Relaxed structures: Ta

In pure Ta, every Ta atom was replaced by Fe or Mo. Each began in the structure of Ta, and the atoms and the lattice relaxed within its symmetry.

Fe (Im-3m), spin-polarized, relaxed in AM05 (SIESTA):
{"group": "Im-3m", "cell": {"a": 2.788}, "sites": [["Fe", "2a", 0, 0, 0]]}
